Magnetic moments of Tb2MnS4 (Cmc21)

The starting structure is Materials Project mp-1217708.

Method
VASP relaxed the atoms and the lattice in PBE, with PBE PAW potentials (S, Mn_pv, Tb_3), a 520 eV cutoff, Gaussian smearing of 0.05 eV and 4×3×2 k-points along the computed cell's own vectors. The spins are collinear and spin–orbit coupling is left out, so no moment has an orbital part. An atom's moment is the part within a sphere round it, so the atoms' moments needn't add up to the cell's. In a test, such moments on V to Ni lay typically 0.2 to 0.4 μB from measured ordered moments. In a test, a search of spin orders like the one below ended with antiparallel spins for three in four known antiferromagnets, and with parallel ones for seven in eight ferromagnets.

Computing times, on virtual CPUs of a shared Intel Xeon server
Method | k-points | Work | Runs | Total CPU time
PBE (VASP) | 4×3×2 | 1 cell of 28 atoms, relaxed | 8 | 11 h
A total includes any relaxation, mostly from another method's geometry, and further runs for band edges, spin states, other properties or references, whose cells and meshes can differ.

The 4f electrons of Tb are frozen in the core, as in Tb³⁺, so no computed moment includes theirs. By Hund's rules the free ion has 9 μB, from spin and orbit together, and a crystal's field can lower that. The PBE formation energy is against the pure elements, each relaxed by the same method. It includes the fitted corrections of Wang et al. (2021) that the Materials Project uses: −0.503 eV for each S. In a test on known compounds, such values lay typically 0.05 eV per atom from measured enthalpies, and over 0.18 in one case of ten. It doesn't show whether the crystal is stable against other compounds.

Structure
The crystal is orthorhombic (Cmc21). Its 28-atom cell in POSCAR format:
Tb2MnS4
1.0
1.9046 -6.182 0
7.6186 0 0
0 0 12.8775
S Mn Tb
16 4 8
Direct
0.5851 0.1037 0.6347
0.4149 0.3963 0.1347
0.9759 0.256 0.9935
0.0241 0.244 0.4935
0.5156 0.1211 0.8954
0.4844 0.3789 0.3954
0.0786 0.4804 0.7703
0.9214 0.0196 0.2703
0.5851 0.6037 0.6347
0.4149 0.8963 0.1347
0.9759 0.756 0.9935
0.0241 0.744 0.4935
0.5156 0.6211 0.8954
0.4844 0.8789 0.3954
0.0786 0.9804 0.7703
0.9214 0.5196 0.2703
0.2538 0.4366 0.9462
0.7462 0.0634 0.4462
0.2538 0.9366 0.9462
0.7462 0.5634 0.4462
0.7625 0.3094 0.7859
0.2375 0.1906 0.2859
0.2762 0.4309 0.5818
0.7238 0.0691 0.0818
0.7625 0.8094 0.7859
0.2375 0.6906 0.2859
0.2762 0.9309 0.5818
0.7238 0.5691 0.0818

Spin moments in μB, without the 4f electrons of Tb, in the same order of atoms:
PBE: 0.02 0.02 0.00 0.00 0.00 0.00 0.02 0.02 −0.02 −0.02 0.00 0.00 0.00 0.00 −0.02 −0.02 4.26 4.26 −4.26 −4.26 −0.03 −0.03 0.04 0.04 0.03 0.03 −0.04 −0.04

Results
Property | Method and value
Net spin moment of the 28-atom cell, without the 4f electrons of Tb | PBE gives 0.00 μB
Formation energy | PBE gives −1.896 eV/atom
Volume | PBE gives 21.66 Å³ per atom

In PBE the state given has antiparallel spins that cancel, and a gap at the computed k-points. Its spins started with sizes of 5 μB on Mn. The cell was doubled to hold this order. The crystal was first relaxed from a start with parallel spins, and two other patterns of signs were then tried at that geometry. The lower lay 28 meV per atom of Mn below the first state, so it was relaxed in its turn and is the one given. The first had parallel spins, with a net moment of 19.96 μB for this cell. An order that wasn't tried may lie lower. The relaxation kept the symmetry of the atoms and their starting spins. Any distortions of under 0.02 Å were then averaged out.